Relaxed structures: NaS

One point defect at a time was put into NaS: Na vacancy (site 2 of 2); S-on-Na antisite (site 2 of 2); S vacancy. The perfect cell has 32 atoms. Its lattice was held, and the atoms relaxed.

A neutral S-on-Na antisite (site 2 of 2) in NaS (P63/mmc), 32-atom cell, spin-polarized, relaxed in r2SCAN (VASP):
32
Lattice="8.8857 0 0 -4.4428 7.6952 0 0 0 10.1801" pbc="T T T"
Na 2.146 3.823 0.087
S 2.372 1.295 1.539
S -0.583 2.261 1.466
S 4.49 5.164 1.543
S 0.074 5.293 1.539
S 6.621 1.256 1.846
Na -2.177 6.461 2.592
Na 4.389 2.675 2.718
Na 2.286 6.31 2.729
S 2.248 1.308 3.64
S 0.018 5.161 3.639
S 4.542 5.191 3.702
S 6.41 1.137 3.905
Na 0.028 0.131 5.058
Na -2.104 3.816 5.06
Na 2.189 3.838 5.062
Na -0.157 7.612 5.173
S 0.074 2.615 6.466
S 4.462 2.553 6.635
S -2.278 6.388 6.575
S 2.204 6.454 6.639
Na 2.219 1.303 7.619
Na 6.672 1.297 7.619
Na 0.009 5.127 7.625
Na 4.401 5.13 7.646
S -0.049 2.546 8.618
S -2.196 6.444 8.716
S 4.432 2.594 8.79
S 2.216 6.413 8.795
Na 4.434 0.025 10.137
Na -2.175 3.978 10.105
Na -4.336 7.683 10.132

A neutral S-on-Na antisite (site 2 of 2) in NaS (P63/mmc), 32-atom cell, spin-polarized, relaxed in PBEsol (GPAW):
32
Lattice="8.9126 0 0 -4.4563 7.7185 0 0 0 10.0488" pbc="T T T"
Na 2.16 3.833 0.081
S -0.5 2.333 1.428
S 2.365 1.304 1.506
S 4.499 5.177 1.504
S 0.082 5.283 1.508
S 6.708 1.296 1.777
Na -2.172 6.474 2.565
Na 4.418 2.675 2.683
Na 2.298 6.351 2.691
S 2.261 1.31 3.618
S 0.031 5.181 3.619
S 4.56 5.207 3.676
S 6.453 1.154 3.851
Na 0.018 0.14 4.995
Na -2.104 3.817 4.99
Na 2.191 3.847 5.003
Na -0.151 7.643 5.104
S 0.069 2.625 6.389
S 4.465 2.548 6.523
S -2.296 6.405 6.462
S 2.197 6.473 6.527
Na 2.201 1.313 7.539
Na 6.685 1.3 7.513
Na -0.004 5.131 7.54
Na 4.414 5.137 7.52
S -0.091 2.538 8.57
S -2.216 6.459 8.618
S 4.424 2.593 8.692
S 2.216 6.417 8.696
Na 4.442 0.008 9.995
Na -2.22 3.981 9.988
Na -4.36 7.701 10.006
